Crystal record: ScNbSn2F6 (Amm2)

The starting structure is that of ZrCoH3 (Cmcm), with Co replaced by Sn and H replaced by F and Zr replaced by equal parts of Sc and Nb in one ordered arrangement.

Method
The geometry is from rVV10 (420 eV cutoff) under symmetry constraints. Values from r2SCAN+rVV10 follow a separate relaxation.

Computing times, on virtual CPUs of a shared Intel Xeon (Granite Rapids) server
Method | k-points | One run
rVV10 | 5×11×11 | 3.3 min on 2 CPUs
r2SCAN+rVV10 | 5×11×11 | 2.6 min on 2 CPUs
HSE06 | 3×6×6 | 2.4 min on 8 CPUs
One run is the wall time to compute the 10-atom cell from scratch, at fixed geometry with those k-points, plus any analysis of its bands, orbitals and charges, which differs between methods.

A machine-learned potential finds that this structure, once disturbed, distorts and gains at least 110 meV per atom. The geometry comes from the rVV10 functional, which tends to make lattice constants too large, by up to about 3%.

Properties
Formation energy (eV/atom): rVV10 gives −2.375, r2SCAN+rVV10 gives −2.493
Volume per atom (Å³): rVV10 gives 16.45, r2SCAN+rVV10 gives 15.75

It has no band gap in rVV10.

Structure
The crystal is orthorhombic (Amm2). Its primitive cell in extended XYZ format, in Å:
10
Lattice="6.6058 0 0 0 1.5203 8.1923 0 -1.5203 8.1923" pbc="T T T"
F 3.303 0 6.548
F 1.197 0 13.383
F 5.408 0 13.383
F 4.584 0 3.211
F 2.022 0 3.211
F 0 0 11.084
Sc 0 0 4.35
Nb 3.303 0 10.591
Sn 3.303 0 16.338
Sn 0 0 16.208

Sc has 8 F at 2.11 to 2.32 Å; Nb has 4 F at 2.15 Å.